Relaxed structures: BaAu2SnS4

In BaAu2SnS4, one Sn atom in 4 was replaced by V or Pb. All runs used one cell of 32 atoms, in which the atoms and the lattice relaxed.

BaAu2SnS4 (C2221), relaxed in HSE06:
{"group": "C222_1", "cell": {"a": 6.656, "b": 11.281, "c": 11.278}, "sites": [["Au", "8c", 0.0091, 0.0925, 0.5947], ["Ba", "4b", 0, 0.2254, 0.25], ["S", "8c", 0.2057, 0.3264, 0.0066], ["S", "8c", 0.2191, 0.4886, 0.3247], ["Sn", "4a", 0.0085, 0.5, 0.5]]}

BaAu2SnS4 (C2221), relaxed in r2SCANh:
{"group": "C222_1", "cell": {"a": 6.677, "b": 11.189, "c": 11.183}, "sites": [["Au", "8c", 0.0069, 0.0923, 0.5952], ["Ba", "4b", 0, 0.2231, 0.25], ["S", "8c", 0.2094, 0.3255, 0.0062], ["S", "8c", 0.2172, 0.4884, 0.3237], ["Sn", "4a", 0.0058, 0.5, 0.5]]}

V substituting for Sn in BaAu2SnS4 (C2221), 1 in 4, spin-polarized, relaxed in HSE06:
{"group": "C2", "cell": {"a": 25.437, "b": 6.556, "c": 11.233, "beta": 116.19}, "sites": [["Au", "4c", 0.0462, 0.2629, 0.1335], ["Au", "4c", 0.0464, 0.7666, 0.6415], ["Au", "4c", 0.2017, 0.2346, 0.2937], ["Au", "4c", 0.2023, 0.7359, 0.7936], ["Ba", "4c", 0.123, 0.7543, 0.3904], ["Ba", "4c", 0.1257, 0.2429, 0.8984], ["S", "4c", 0.0023, 0.0545, 0.6783], ["S", "4c", 0.0049, 0.5638, 0.1677], ["S", "4c", 0.0802, 0.9567, 0.0866], ["S", "4c", 0.0873, 0.4763, 0.599], ["S", "4c", 0.1621, 0.0279, 0.6705], ["S", "4c", 0.1625, 0.5265, 0.1702], ["S", "4c", 0.2457, 0.9491, 0.421], ["S", "4c", 0.2466, 0.4501, 0.9211], ["Sn", "2b", 0, 0.2669, 0.5], ["Sn", "4c", 0.2499, 0.2349, 0.7496], ["V", "2a", 0, 0.7593, 0]]}

V substituting for Sn in BaAu2SnS4 (C2221), 1 in 4, spin-polarized, relaxed in PBEsol:
{"group": "C2", "cell": {"a": 24.273, "b": 6.572, "c": 10.933, "beta": 116.51}, "sites": [["Au", "4c", 0.0465, 0.7627, 0.6443], ["Au", "4c", 0.0473, 0.2594, 0.1364], ["Au", "4c", 0.2002, 0.2406, 0.2943], ["Au", "4c", 0.2017, 0.7424, 0.7952], ["Ba", "4c", 0.1235, 0.752, 0.3995], ["Ba", "4c", 0.1246, 0.2434, 0.9066], ["S", "4c", 0.0004, 0.0473, 0.3184], ["S", "4c", 0.002, 0.5534, 0.1729], ["S", "4c", 0.0806, 0.9485, 0.0899], ["S", "4c", 0.0919, 0.4744, 0.6089], ["S", "4c", 0.1572, 0.0319, 0.6702], ["S", "4c", 0.1577, 0.5312, 0.17], ["S", "4c", 0.2473, 0.9601, 0.4281], ["S", "4c", 0.2482, 0.4604, 0.9291], ["Sn", "2b", 0, 0.2618, 0.5], ["Sn", "4c", 0.2498, 0.2425, 0.7498], ["V", "2a", 0, 0.738, 0]]}

V substituting for Sn in BaAu2SnS4 (C2221), 1 in 4, spin-polarized, relaxed in r2SCAN:
{"group": "C2", "cell": {"a": 25.056, "b": 6.603, "c": 11.158, "beta": 116.27}, "sites": [["Au", "4c", 0.0463, 0.7632, 0.6417], ["Au", "4c", 0.0466, 0.2594, 0.1348], ["Au", "4c", 0.2015, 0.2381, 0.2935], ["Au", "4c", 0.202, 0.7397, 0.7938], ["Ba", "4c", 0.1233, 0.7527, 0.3955], ["Ba", "4c", 0.1249, 0.2446, 0.9027], ["S", "4c", 0.0012, 0.0489, 0.6786], ["S", "4c", 0.0037, 0.5568, 0.1683], ["S", "4c", 0.0807, 0.9536, 0.0884], ["S", "4c", 0.0886, 0.4739, 0.6022], ["S", "4c", 0.1605, 0.0304, 0.6709], ["S", "4c", 0.1614, 0.5297, 0.1711], ["S", "4c", 0.2466, 0.9556, 0.4232], ["S", "4c", 0.2471, 0.4564, 0.9235], ["Sn", "2b", 0, 0.2627, 0.5], ["Sn", "4c", 0.2496, 0.2398, 0.7496], ["V", "2a", 0, 0.7521, 0]]}

V substituting for Sn in BaAu2SnS4 (C2221), 1 in 4, spin-polarized, relaxed in r2SCANh:
{"group": "C2", "cell": {"a": 25.127, "b": 6.58, "c": 11.167, "beta": 116.24}, "sites": [["Au", "4c", 0.0464, 0.7637, 0.6416], ["Au", "4c", 0.0465, 0.2604, 0.1344], ["Au", "4c", 0.2015, 0.2374, 0.2935], ["Au", "4c", 0.202, 0.739, 0.7938], ["Ba", "4c", 0.1235, 0.7525, 0.3947], ["Ba", "4c", 0.125, 0.2446, 0.9014], ["S", "4c", 0.0014, 0.0501, 0.6779], ["S", "4c", 0.0039, 0.5586, 0.1681], ["S", "4c", 0.0805, 0.9544, 0.088], ["S", "4c", 0.088, 0.4739, 0.6006], ["S", "4c", 0.1612, 0.0301, 0.6707], ["S", "4c", 0.162, 0.5293, 0.1709], ["S", "4c", 0.2465, 0.954, 0.4223], ["S", "4c", 0.247, 0.4548, 0.9225], ["Sn", "2b", 0, 0.2632, 0.5], ["Sn", "4c", 0.2496, 0.2389, 0.7495], ["V", "2a", 0, 0.7537, 0]]}

Pb substituting for Sn in BaAu2SnS4 (C2221), 1 in 4, relaxed in HSE06:
{"group": "C2", "cell": {"a": 25.155, "b": 6.686, "c": 11.285, "beta": 116.42}, "sites": [["Au", "4c", 0.048, 0.2377, 0.9514], ["Au", "4c", 0.048, 0.7451, 0.4569], ["Au", "4c", 0.2025, 0.2594, 0.1106], ["Au", "4c", 0.2029, 0.759, 0.6108], ["Ba", "4c", 0.1251, 0.2481, 0.3509], ["Ba", "4c", 0.1255, 0.7517, 0.8493], ["Pb", "2a", 0, 0.7365, 0], ["S", "4c", 0.0031, 0.9607, 0.8229], ["S", "4c", 0.0045, 0.4605, 0.3319], ["S", "4c", 0.0877, 0.0348, 0.5773], ["S", "4c", 0.0916, 0.519, 0.0753], ["S", "4c", 0.1624, 0.968, 0.1505], ["S", "4c", 0.1626, 0.4696, 0.6511], ["S", "4c", 0.2466, 0.0441, 0.5736], ["S", "4c", 0.247, 0.5434, 0.0735], ["Sn", "2b", 0, 0.2452, 0.5], ["Sn", "4c", 0.2499, 0.258, 0.7502]]}

Pb substituting for Sn in BaAu2SnS4 (C2221), 1 in 4, relaxed in PBEsol:
{"group": "C2", "cell": {"a": 24.151, "b": 6.696, "c": 10.962, "beta": 116.64}, "sites": [["Au", "4c", 0.0479, 0.2358, 0.9467], ["Au", "4c", 0.0498, 0.7544, 0.458], ["Au", "4c", 0.2013, 0.2576, 0.1061], ["Au", "4c", 0.2023, 0.7566, 0.6094], ["Ba", "4c", 0.1243, 0.7521, 0.8414], ["Ba", "4c", 0.1252, 0.2463, 0.344], ["Pb", "2a", 0, 0.7316, 0], ["S", "4c", 0.0001, 0.9643, 0.1881], ["S", "4c", 0.0045, 0.4735, 0.3261], ["S", "4c", 0.0921, 0.0426, 0.5808], ["S", "4c", 0.0982, 0.5108, 0.0741], ["S", "4c", 0.1582, 0.9653, 0.1414], ["S", "4c", 0.1584, 0.4686, 0.6434], ["S", "4c", 0.2485, 0.0375, 0.5707], ["S", "4c", 0.2489, 0.5372, 0.0673], ["Sn", "2b", 0, 0.2548, 0.5], ["Sn", "4c", 0.2496, 0.254, 0.7514]]}

Pb substituting for Sn in BaAu2SnS4 (C2221), 1 in 4, relaxed in r2SCAN:
{"group": "C2", "cell": {"a": 24.868, "b": 6.73, "c": 11.192, "beta": 116.44}, "sites": [["Au", "4c", 0.0479, 0.2379, 0.9498], ["Au", "4c", 0.0488, 0.7502, 0.4585], ["Au", "4c", 0.2021, 0.2572, 0.11], ["Au", "4c", 0.2028, 0.7569, 0.6113], ["Ba", "4c", 0.125, 0.7519, 0.8452], ["Ba", "4c", 0.1252, 0.2475, 0.3474], ["Pb", "2a", 0, 0.7363, 0], ["S", "4c", 0.002, 0.9651, 0.8187], ["S", "4c", 0.0048, 0.4682, 0.3307], ["S", "4c", 0.0889, 0.0393, 0.5786], ["S", "4c", 0.0939, 0.5157, 0.0744], ["S", "4c", 0.1612, 0.9655, 0.1478], ["S", "4c", 0.1616, 0.4682, 0.6491], ["S", "4c", 0.2472, 0.0395, 0.5729], ["S", "4c", 0.2475, 0.5386, 0.0718], ["Sn", "2b", 0, 0.2508, 0.5], ["Sn", "4c", 0.2499, 0.2548, 0.7508]]}

Pb substituting for Sn in BaAu2SnS4 (C2221), 1 in 4, relaxed in r2SCANh:
{"group": "C2", "cell": {"a": 24.937, "b": 6.706, "c": 11.198, "beta": 116.42}, "sites": [["Au", "4c", 0.0481, 0.2393, 0.9511], ["Au", "4c", 0.0484, 0.7483, 0.4577], ["Au", "4c", 0.2023, 0.2569, 0.1103], ["Au", "4c", 0.2027, 0.7568, 0.6108], ["Ba", "4c", 0.1252, 0.2481, 0.3485], ["Ba", "4c", 0.1253, 0.7517, 0.8465], ["Pb", "2a", 0, 0.7383, 0], ["S", "4c", 0.0026, 0.9646, 0.8209], ["S", "4c", 0.0045, 0.4654, 0.331], ["S", "4c", 0.0883, 0.0378, 0.578], ["S", "4c", 0.0925, 0.5193, 0.0751], ["S", "4c", 0.1619, 0.9656, 0.1495], ["S", "4c", 0.1622, 0.4676, 0.6503], ["S", "4c", 0.247, 0.0404, 0.5732], ["S", "4c", 0.2473, 0.5395, 0.0727], ["Sn", "2b", 0, 0.249, 0.5], ["Sn", "4c", 0.2499, 0.255, 0.7505]]}
